Relaxed structures: Cd2HgSe2Te

In Cd2HgSe2Te, every Cd atom was replaced by Mg or Zn. Each began in the structure of Cd2HgSe2Te, and the atoms and the lattice relaxed within its symmetry.

Cd2HgSe2Te (Cm), relaxed in HSE06 (VASP):
{"group": "Cm", "cell": {"a": 14.758, "b": 4.455, "c": 6.283, "beta": 115.16}, "sites": [["Cd", "2a", 0.1658, 0.5, 0.6438], ["Cd", "2a", 0.3408, 0, 0.3535], ["Hg", "2a", 0.4943, 0.5, 0.0019], ["Se", "2a", 0.3342, 0.5, 0.5834], ["Se", "2a", 0.4975, 0, 0.2482], ["Te", "2a", 0.1674, 0, 0.9192]]}

Cd2HgSe2Te (Cm), relaxed in PBEsol (VASP):
{"group": "Cm", "cell": {"a": 14.632, "b": 4.418, "c": 6.227, "beta": 115.14}, "sites": [["Cd", "2a", 0.1595, 0.5, 0.6467], ["Cd", "2a", 0.3341, 0, 0.3565], ["Hg", "2a", 0.0057, 0, 0.9975], ["Se", "2a", 0.0025, 0.5, 0.7508], ["Se", "2a", 0.166, 0, 0.4173], ["Te", "2a", 0.3323, 0.5, 0.0811]]}

Mg2HgSe2Te (Cm), relaxed in r2SCAN (VASP):
{"group": "Cm", "cell": {"a": 14.462, "b": 4.391, "c": 6.152, "beta": 115.0}, "sites": [["Hg", "2a", 0.0051, 0, 0.999], ["Mg", "2a", 0.1585, 0.5, 0.6394], ["Mg", "2a", 0.3342, 0, 0.3617], ["Se", "2a", 0.0034, 0.5, 0.7392], ["Se", "2a", 0.1701, 0, 0.4282], ["Te", "2a", 0.3287, 0.5, 0.0825]]}

Zn2HgSe2Te (Cm), relaxed in HSE06 (VASP):
{"group": "Cm", "cell": {"a": 13.994, "b": 4.238, "c": 6.018, "beta": 115.09}, "sites": [["Hg", "2a", 0.4941, 0.5, 0.9997], ["Se", "2a", 0.3263, 0.5, 0.5623], ["Se", "2a", 0.4982, 0, 0.2766], ["Te", "2a", 0.1753, 0, 0.9135], ["Zn", "2a", 0.1676, 0.5, 0.6456], ["Zn", "2a", 0.3384, 0, 0.3523]]}

Zn2HgSe2Te (Cm), relaxed in r2SCAN (VASP):
{"group": "Cm", "cell": {"a": 13.946, "b": 4.222, "c": 6.003, "beta": 115.07}, "sites": [["Hg", "2a", 0.0058, 0, 0.001], ["Se", "2a", 0.0017, 0.5, 0.7195], ["Se", "2a", 0.1747, 0, 0.4403], ["Te", "2a", 0.3236, 0.5, 0.0869], ["Zn", "2a", 0.1619, 0.5, 0.6478], ["Zn", "2a", 0.3323, 0, 0.3545]]}

Zn2HgSe2Te (Cm), held on the lattice of Cd2HgSe2Te, relaxed in HSE06 (VASP):
{"group": "Cm", "cell": {"a": 14.758, "b": 4.455, "c": 6.283, "beta": 115.16}, "sites": [["Hg", "2a", 0.0047, 0, 0.9979], ["Se", "2a", 0.0018, 0.5, 0.7242], ["Se", "2a", 0.1735, 0, 0.435], ["Te", "2a", 0.3264, 0.5, 0.088], ["Zn", "2a", 0.1613, 0.5, 0.6508], ["Zn", "2a", 0.3322, 0, 0.3541]]}

Zn2HgSe2Te (Cm), held on the lattice of Cd2HgSe2Te, relaxed in PBEsol (VASP):
{"group": "Cm", "cell": {"a": 14.632, "b": 4.418, "c": 6.227, "beta": 115.14}, "sites": [["Hg", "2a", 0.495, 0.5, 0.0021], ["Se", "2a", 0.3259, 0.5, 0.5631], ["Se", "2a", 0.4983, 0, 0.2783], ["Te", "2a", 0.1743, 0, 0.9114], ["Zn", "2a", 0.1681, 0.5, 0.6459], ["Zn", "2a", 0.3384, 0, 0.3492]]}

Zn2HgSe2Te (Cm), held on the lattice of Cd2HgSe2Te, relaxed in r2SCAN (VASP):
{"group": "Cm", "cell": {"a": 14.749, "b": 4.46, "c": 6.272, "beta": 115.1}, "sites": [["Hg", "2a", 0.0044, 0, 0.9981], ["Se", "2a", 0.0018, 0.5, 0.7197], ["Se", "2a", 0.1749, 0, 0.4384], ["Te", "2a", 0.3252, 0.5, 0.0889], ["Zn", "2a", 0.1615, 0.5, 0.6506], ["Zn", "2a", 0.3321, 0, 0.3543]]}
